Relaxed structures: OsSi

Biaxial strain was applied to OsSi in the (111) plane. Positive strain is tensile. The atoms and the rest of the lattice relaxed, so that the only stress is the imposed one.

OsSi (P213), -2% biaxial strain in the (111) plane, relaxed in PBEsol (GPAW):
{"group": "R3", "cell": {"a": 6.573, "c": 8.318}, "sites": [["Os", "3a", 0, 0, 0.1283], ["Os", "9b", 0.0075, 0.753, 0.6226], ["Si", "3a", 0, 0, 0.8383], ["Si", "9b", 0.1088, 0.3937, 0.0552]]}

OsSi (P213), -1% biaxial strain in the (111) plane, relaxed in PBEsol (GPAW):
{"group": "R3", "cell": {"a": 6.64, "c": 8.263}, "sites": [["Os", "3a", 0, 0, 0.1274], ["Os", "9b", 0.0048, 0.7521, 0.6235], ["Si", "3a", 0, 0, 0.8376], ["Si", "9b", 0.1088, 0.3924, 0.0548]]}

OsSi (P213), +1% biaxial strain in the (111) plane, relaxed in PBEsol (GPAW):
{"group": "R3", "cell": {"a": 6.774, "c": 8.168}, "sites": [["Os", "3a", 0, 0, 0.8738], ["Os", "9b", 0.0002, 0.7504, 0.3747], ["Si", "3a", 0, 0, 0.164], ["Si", "9b", 0.0521, 0.2766, 0.6127]]}

OsSi (P213), +2% biaxial strain in the (111) plane, relaxed in PBEsol (GPAW):
{"group": "R3", "cell": {"a": 6.841, "c": 8.129}, "sites": [["Os", "3a", 0, 0, 0.8744], ["Os", "9b", 0.0028, 0.7521, 0.3738], ["Si", "3a", 0, 0, 0.1647], ["Si", "9b", 0.0533, 0.2776, 0.6131]]}

OsSi (P213), +2% biaxial strain in the (111) plane, other dimensions held, relaxed in PBEsol (GPAW):
{"group": "R3", "cell": {"a": 6.841, "c": 8.214}, "sites": [["Os", "3a", 0, 0, 0.8765], ["Os", "9b", 0.0043, 0.7525, 0.3736], ["Si", "3a", 0, 0, 0.1653], ["Si", "9b", 0.0539, 0.2776, 0.6125]]}
